LiYMn2F8 (I422)

The starting structure is that of NaErCu2F8 (I422), with Cu replaced by Mn, Er replaced by Y, and Na replaced by Li.

Method
VASP relaxed the atoms and the lattice in PBE+U, with PBE PAW potentials (Li_sv, F, Mn_pv, Y_sv), a 520 eV cutoff, Gaussian smearing of 0.05 eV, U = 3.9 eV on Mn d and 6×6×6 k-points along the computed cell's own vectors. r2SCAN was run once at that geometry, with no U, from the same starting spins. The spins are collinear and spin–orbit coupling is left out, so no moment has an orbital part. An atom's moment is the part within a sphere round it, so the atoms' moments needn't add up to the cell's. In a test, such moments on V to Ni lay typically 0.2 to 0.4 μB from measured ordered moments. In a test, a search of spin orders like the one below ended with antiparallel spins for three in four known antiferromagnets, and with parallel ones for seven in eight ferromagnets.

Computing times, on virtual CPUs of a shared server
Method | k-points | Work | Runs | Total CPU time
PBE+U (VASP) | 6×6×6 | 1 cell of 12 atoms, relaxed | 7 | 2.4 h
r2SCAN (VASP) | 6×6×6 | 1 cell of 12 atoms, fixed geometry | 1 | 60 min
A total includes any relaxation, mostly from another method's geometry, and further runs for band edges, spin states, other properties or references, whose cells and meshes can differ.

A machine-learned potential finds that the relaxed structure, once disturbed, distorts and gains about 52 meV per atom or more. The PBE+U formation energy is against the pure elements, each relaxed by the same method but with no U on Mn. It includes the fitted corrections of Wang et al. (2021) that the Materials Project uses: −0.462 eV for each F and −1.668 eV for each Mn. In a test on known compounds, such values lay typically 0.05 eV per atom from measured enthalpies, and over 0.18 in one case of ten. It doesn't show whether the crystal is stable against other compounds.

Structure
The crystal is tetragonal (I422). Its 12-atom cell in POSCAR format:
LiYMn2F8
1.0
-2.6406 2.6406 5.295
2.6406 -2.6406 5.295
2.6406 2.6406 -5.295
Li F Mn Y
1 8 2 1
Direct
0.5 0.5 0
0.387 0.3595 0.4951
0.8644 0.8919 0.5049
0.3595 0.8644 0.9725
0.1356 0.6405 0.0275
0.8919 0.387 0.0275
0.613 0.1081 0.9725
0.1081 0.1356 0.4951
0.6405 0.613 0.5049
0.75 0.25 0.5
0.25 0.75 0.5
0 0 0

Spin moments in μB, in the same order of atoms:
PBE+U: 0.00 0.00 0.00 0.00 0.00 0.00 0.00 0.00 0.00 4.70 −4.70 0.00
r2SCAN: 0.00 0.01 0.01 −0.01 −0.01 −0.01 −0.01 0.01 0.01 4.65 −4.65 0.00

Results
Net spin moment of the 12-atom cell: PBE+U gives 0.00 μB, r2SCAN gives 0.00 μB
Formation energy: PBE+U gives −3.456 eV/atom
Volume: PBE+U gives 12.31 Å³ per atom

In PBE+U the state given has antiparallel spins that cancel, and a gap at the computed k-points. Its spins started with sizes of 5 μB on Mn. The crystal was first relaxed from a start with parallel spins, and two other patterns of signs were then tried at that geometry. The lower lay 4 meV per atom of Mn below the first state, so it was relaxed in its turn and is the one given. The first had parallel spins, with a net moment of 10.00 μB for this cell. So small a difference leaves the true order open. The relaxation kept the symmetry of the atoms and their starting spins. Any distortions of under 0.02 Å were then averaged out.